Rb2Hg2SnI4 (I4/mmm)

The starting structure is a calculated one from the Alexandria database (agm004562391).

Method
VASP relaxed the cell in HSE06, with PBE PAW potentials (Rb_sv, Sn_d, I_GW, Hg), a 450 eV cutoff, Gaussian smearing of 0.02 eV, 25% exact exchange screened at 0.2 1/Å, Pulay mixing, and energies, forces and stresses corrected to twice the k-points along each axis by r2SCAN's change. A copy was also relaxed with r2SCAN (VASP) and the machine-learned potential MACE-MPA-0.

Computing times, on virtual CPUs of a shared Intel Xeon server
Method | k-points | One run
HSE06 (VASP) | 2×2×2 | 3.6 min on 4 CPUs
r2SCAN (VASP) | 4×4×4 | 3.6 min on 2 CPUs
rMS-RPBEl (VASP) | 4×4×4 | 5.6 min on 1 CPU
MACE-MPA-0 | n/a | under 1 s on 1 CPU
One run is the wall time to compute the 9-atom cell from scratch, at fixed geometry with those k-points, plus any analysis of its bands, orbitals and charges, which differs between methods. Semilocal runs correct the energies, forces and stresses of HSE06 (VASP) for a coarse k-mesh, and a single run's time leaves them out.

Spin-orbit coupling is left out of the properties listed below, though the crystal holds Hg and I. The formation energy's elemental references include the I2 molecule. The HSE06 k-mesh is coarse, which can put its gap about 0.05 eV off.

Structure
data_Rb2Hg2SnI4
_symmetry_space_group_name_H-M 'I4/mmm'
_symmetry_Int_Tables_number 139
_cell_length_a 9.056
_cell_length_b 9.056
_cell_length_c 9.219
_cell_angle_alpha 90
_cell_angle_beta 90
_cell_angle_gamma 90
loop_
_atom_site_label
_atom_site_fract_x
_atom_site_fract_y
_atom_site_fract_z
Rb1 0 0.5 0.25
Sn1 0 0 0
I1 0.2439 0.2439 0
Hg1 0 0 0.327

Stability
At 0 K, PBEsol in the program VASP finds no imaginary vibration at the zone centre.

Properties
Property | HSE06 | r2SCAN | MACE-MPA-0
Band gap (eV) | 0.42 | 0.12 | n/a
Formation energy (eV/atom) | −0.937 | −1.032 | −0.934
Volume per atom (Å³) | 42.00 | 40.82 | 43.12
Bulk modulus (GPa) | n/a | n/a | 13
Shear modulus (GPa) | n/a | n/a | 4
Debye temperature from elasticity (K) | n/a | n/a | 85

In HSE06 the conduction edge is mainly Sn p and Hg p. PBEsol in the program VASP disagrees on the Debye temperature from elasticity, giving 110 K.